Relaxed structures: NiB

Shear strain was applied to NiB between [100] and [010]. The strain is the decrease of the right angle between them, in hundredths of a radian. Only the atoms relaxed in the strained cells.

NiB (Cmcm), +2.25% shear strain between [100] and [010], relaxed in r2SCAN (our DFT code):
{"group": "P2_1/m", "cell": {"a": 2.92, "b": 2.962, "c": 3.904, "beta": 110.66}, "sites": [["B", "2e", 0.4345, 0.75, 0.864], ["Ni", "2e", 0.1478, 0.75, 0.2935]]}

NiB (Cmcm), +2.25% shear strain between [100] and [010], relaxed in PBEsol (our DFT code):
{"group": "P2_1/m", "cell": {"a": 2.892, "b": 2.968, "c": 3.899, "beta": 110.48}, "sites": [["B", "2e", 0.4343, 0.75, 0.8636], ["Ni", "2e", 0.1476, 0.75, 0.2937]]}

NiB (Cmcm), +2.25% shear strain between [100] and [010], relaxed in LDA (VASP):
{"group": "P2_1/m", "cell": {"a": 2.866, "b": 2.949, "c": 3.869, "beta": 110.45}, "sites": [["B", "2e", 0.4343, 0.75, 0.8637], ["Ni", "2e", 0.1476, 0.75, 0.2941]]}

NiB (Cmcm), +2.25% shear strain between [100] and [010], relaxed in HSE06 (our DFT code):
{"group": "P2_1/m", "cell": {"a": 2.873, "b": 2.966, "c": 3.916, "beta": 110.23}, "sites": [["B", "2e", 0.4352, 0.75, 0.8649], ["Ni", "2e", 0.1479, 0.75, 0.2936]]}

NiB (Cmcm), +4.5% shear strain between [100] and [010], relaxed in r2SCAN (our DFT code):
{"group": "P2_1/m", "cell": {"a": 2.92, "b": 2.962, "c": 3.874, "beta": 109.54}, "sites": [["B", "2e", 0.437, 0.75, 0.8639], ["Ni", "2e", 0.1488, 0.75, 0.2936]]}

NiB (Cmcm), +4.5% shear strain between [100] and [010], relaxed in PBEsol (our DFT code):
{"group": "P2_1/m", "cell": {"a": 2.893, "b": 2.968, "c": 3.869, "beta": 109.35}, "sites": [["B", "2e", 0.4366, 0.75, 0.8635], ["Ni", "2e", 0.1483, 0.75, 0.2938]]}

NiB (Cmcm), +4.5% shear strain between [100] and [010], relaxed in LDA (VASP):
{"group": "P2_1/m", "cell": {"a": 2.867, "b": 2.949, "c": 3.839, "beta": 109.32}, "sites": [["B", "2e", 0.4368, 0.75, 0.8635], ["Ni", "2e", 0.1482, 0.75, 0.2941]]}

NiB (Cmcm), +4.5% shear strain between [100] and [010], relaxed in HSE06 (our DFT code):
{"group": "P2_1/m", "cell": {"a": 2.873, "b": 2.966, "c": 3.886, "beta": 109.1}, "sites": [["B", "2e", 0.438, 0.75, 0.8648], ["Ni", "2e", 0.1491, 0.75, 0.2938]]}

NiB (Cmcm), +6.75% shear strain between [100] and [010], relaxed in r2SCAN (our DFT code):
{"group": "P2_1/m", "cell": {"a": 2.921, "b": 2.962, "c": 3.844, "beta": 108.41}, "sites": [["B", "2e", 0.4394, 0.75, 0.8637], ["Ni", "2e", 0.1497, 0.75, 0.2937]]}

NiB (Cmcm), +6.75% shear strain between [100] and [010], relaxed in PBEsol (our DFT code):
{"group": "P2_1/m", "cell": {"a": 2.894, "b": 2.968, "c": 3.839, "beta": 108.22}, "sites": [["B", "2e", 0.4389, 0.75, 0.8632], ["Ni", "2e", 0.1489, 0.75, 0.2938]]}

NiB (Cmcm), +6.75% shear strain between [100] and [010], relaxed in LDA (VASP):
{"group": "P2_1/m", "cell": {"a": 2.868, "b": 2.949, "c": 3.81, "beta": 108.19}, "sites": [["B", "2e", 0.4391, 0.75, 0.8632], ["Ni", "2e", 0.1486, 0.75, 0.2942]]}

NiB (Cmcm), +6.75% shear strain between [100] and [010], relaxed in HSE06 (our DFT code):
{"group": "P2_1/m", "cell": {"a": 2.874, "b": 2.966, "c": 3.856, "beta": 107.96}, "sites": [["B", "2e", 0.4407, 0.75, 0.8646], ["Ni", "2e", 0.1502, 0.75, 0.294]]}

NiB (Cmcm), +6.75% shear strain between [100] and [010], relaxed in HSEsol (our DFT code):
{"group": "P2_1/m", "cell": {"a": 2.838, "b": 2.958, "c": 3.831, "beta": 107.82}, "sites": [["B", "2e", 0.4394, 0.75, 0.8627], ["Ni", "2e", 0.1494, 0.75, 0.294]]}
